Computed properties of Li3AuO2 (R-3c)

Li3AuO2 was built from Na3AuO2 (R-3c; itself made from Na3AuS2 by substitution) by replacing Na by Li.

Method
We optimised the atoms and lattice with plane-wave PBE in VASP, keeping the symmetry. For comparison we relaxed it with the machine-learned potential MACE-MPA-0+D3(BJ).

Computing times, on virtual CPUs of a shared server
Method | k-points | One run
PBE (VASP) | 4×4×4 | 51 s on 1 CPU
MACE-MPA-0+D3(BJ) | n/a | under 1 s on 1 CPU
One run is the wall time to compute the 12-atom cell from scratch, at fixed geometry with those k-points, plus any analysis of its bands, orbitals and charges, which differs between methods.

A machine-learned potential finds that this structure, once disturbed, distorts and gains at least 114 meV per atom. In PBE, the conduction edge lies off the points of symmetry and was only roughly located, which at times puts the electron mass 10% or more off.

Properties
Property | Method and value
Band gap (eV) | PBE gives 3.15
Formation energy (eV/atom) | PBE gives −1.311, MACE-MPA-0+D3(BJ) gives −1.412
Volume per atom (Å³) | PBE gives 11.99, MACE-MPA-0+D3(BJ) gives 11.17
Harmonic-mean electron mass (m_e) | PBE gives 0.943
Harmonic-mean hole mass (m_e) | PBE gives 1.87

In PBE the gap is indirect; the valence edge is mainly O p and Au d.

Stability
At 0 K, MACE-MPA-0+D3(BJ) finds it unstable against strain.

Structure
The crystal is trigonal (R-3c). Its primitive cell in extended XYZ format, in Å:
12
Lattice="3.0613 1.7674 4.4315 -3.0613 1.7674 4.4315 0 -3.5349 4.4315" pbc="T T T"
O 0 0 2.006
O 0 0 4.642
O 0 0 8.653
O 0 0 11.289
Li -1.435 0 9.971
Li 0.718 -1.243 9.971
Li 0.718 1.243 9.971
Li 1.435 0 3.324
Li -0.718 1.243 3.324
Li -0.718 -1.243 3.324
Au 0 0 0
Au 0 0 6.647